Relaxed structures: LaYFe2CGe2

A uniaxial stress strained LaYFe2CGe2 along [100]. Positive strain is tensile. Indices refer to the conventional cell of the ordered crystal (Cm). The atoms and the rest of the lattice relaxed, so that the only stress is the imposed one.

LaYFe2CGe2 (Cm), relaxed in r2SCAN (VASP):
{"group": "Cm", "cell": {"a": 10.892, "b": 4.03, "c": 7.008, "beta": 128.55}, "sites": [["C", "2a", 0.0629, 0.5, 0.3093], ["Fe", "2a", 0.2512, 0.5, 0.3814], ["Fe", "2a", 0.3694, 0, 0.2159], ["Ge", "2a", 0.2345, 0.5, 0.0259], ["Ge", "2a", 0.3833, 0, 0.5635], ["La", "2a", 0.0023, 0, 0.9995], ["Y", "2a", 0.1105, 0, 0.5803]]}

LaYFe2CGe2 (Cm), relaxed in PBEsol (GPAW):
{"group": "Cm", "cell": {"a": 10.801, "b": 4.017, "c": 6.94, "beta": 129.1}, "sites": [["C", "2a", 0.0633, 0.5, 0.31], ["Fe", "2a", 0.2549, 0.5, 0.3853], ["Fe", "2a", 0.3656, 0, 0.2111], ["Ge", "2a", 0.2273, 0.5, 0.0167], ["Ge", "2a", 0.3901, 0, 0.5717], ["La", "2a", 0, 0, 0.0002], ["Y", "2a", 0.1129, 0, 0.5809]]}

LaYFe2CGe2 (Cm), -0.5% uniaxial strain along [100], relaxed in r2SCAN (VASP):
{"group": "Cm", "cell": {"a": 10.838, "b": 4.034, "c": 6.995, "beta": 128.35}, "sites": [["C", "2a", 0.0629, 0.5, 0.3092], ["Fe", "2a", 0.2519, 0.5, 0.382], ["Fe", "2a", 0.3688, 0, 0.2155], ["Ge", "2a", 0.2343, 0.5, 0.0258], ["Ge", "2a", 0.3835, 0, 0.564], ["La", "2a", 0.0023, 0, 0.9992], ["Y", "2a", 0.1105, 0, 0.5802]]}

LaYFe2CGe2 (Cm), -0.5% uniaxial strain along [100], relaxed in PBEsol (GPAW):
{"group": "Cm", "cell": {"a": 10.747, "b": 4.022, "c": 6.925, "beta": 128.88}, "sites": [["C", "2a", 0.0633, 0.5, 0.3099], ["Fe", "2a", 0.2556, 0.5, 0.386], ["Fe", "2a", 0.365, 0, 0.2107], ["Ge", "2a", 0.2271, 0.5, 0.0165], ["Ge", "2a", 0.3902, 0, 0.5721], ["La", "2a", 0.4999, 0.5, 0], ["Y", "2a", 0.113, 0, 0.5808]]}

LaYFe2CGe2 (Cm), +0.5% uniaxial strain along [100], relaxed in r2SCAN (VASP):
{"group": "Cm", "cell": {"a": 10.947, "b": 4.026, "c": 7.021, "beta": 128.75}, "sites": [["C", "2a", 0.0629, 0.5, 0.3094], ["Fe", "2a", 0.2505, 0.5, 0.3808], ["Fe", "2a", 0.37, 0, 0.2164], ["Ge", "2a", 0.2348, 0.5, 0.0262], ["Ge", "2a", 0.3832, 0, 0.563], ["La", "2a", 0.0023, 0, 0.9996], ["Y", "2a", 0.1105, 0, 0.5805]]}

LaYFe2CGe2 (Cm), +0.5% uniaxial strain along [100], relaxed in PBEsol (GPAW):
{"group": "Cm", "cell": {"a": 10.855, "b": 4.014, "c": 6.955, "beta": 129.32}, "sites": [["C", "2a", 0.0633, 0.5, 0.3101], ["Fe", "2a", 0.2542, 0.5, 0.3846], ["Fe", "2a", 0.3662, 0, 0.2116], ["Ge", "2a", 0.2275, 0.5, 0.0169], ["Ge", "2a", 0.39, 0, 0.5712], ["La", "2a", 0, 0, 0.0004], ["Y", "2a", 0.1129, 0, 0.581]]}

LaYFe2CGe2 (Cm), +1% uniaxial strain along [100], relaxed in r2SCAN (VASP):
{"group": "Cm", "cell": {"a": 11.001, "b": 4.022, "c": 7.033, "beta": 128.93}, "sites": [["C", "2a", 0.063, 0.5, 0.3095], ["Fe", "2a", 0.2498, 0.5, 0.3801], ["Fe", "2a", 0.3706, 0, 0.2168], ["Ge", "2a", 0.235, 0.5, 0.0264], ["Ge", "2a", 0.383, 0, 0.5626], ["La", "2a", 0.0023, 0, 0.9998], ["Y", "2a", 0.1105, 0, 0.5807]]}

LaYFe2CGe2 (Cm), +1% uniaxial strain along [100], relaxed in PBEsol (GPAW):
{"group": "Cm", "cell": {"a": 10.909, "b": 4.01, "c": 6.97, "beta": 129.54}, "sites": [["C", "2a", 0.0634, 0.5, 0.3103], ["Fe", "2a", 0.2535, 0.5, 0.384], ["Fe", "2a", 0.3668, 0, 0.2121], ["Ge", "2a", 0.2277, 0.5, 0.017], ["Ge", "2a", 0.3899, 0, 0.5708], ["La", "2a", 0, 0, 0.0006], ["Y", "2a", 0.1128, 0, 0.5811]]}

LaYFe2CGe2 (Cm), +1% uniaxial strain along [100], other dimensions held, relaxed in r2SCAN (VASP):
{"group": "Cm", "cell": {"a": 11.001, "b": 4.03, "c": 7.036, "beta": 128.84}, "sites": [["C", "2a", 0.0629, 0.5, 0.3094], ["Fe", "2a", 0.2497, 0.5, 0.3802], ["Fe", "2a", 0.3707, 0, 0.217], ["Ge", "2a", 0.2355, 0.5, 0.0271], ["Ge", "2a", 0.3824, 0, 0.562], ["La", "2a", 0.0027, 0, 0.9999], ["Y", "2a", 0.1101, 0, 0.5803]]}

LaYFe2CGe2 (Cm), +1% uniaxial strain along [100], other dimensions held, relaxed in PBEsol (GPAW):
{"group": "Cm", "cell": {"a": 10.909, "b": 4.017, "c": 6.968, "beta": 129.38}, "sites": [["C", "2a", 0.0633, 0.5, 0.3101], ["Fe", "2a", 0.2534, 0.5, 0.3841], ["Fe", "2a", 0.3669, 0, 0.2121], ["Ge", "2a", 0.2283, 0.5, 0.0178], ["Ge", "2a", 0.3892, 0, 0.5703], ["La", "2a", 0.0004, 0, 0.0007], ["Y", "2a", 0.1125, 0, 0.5808]]}
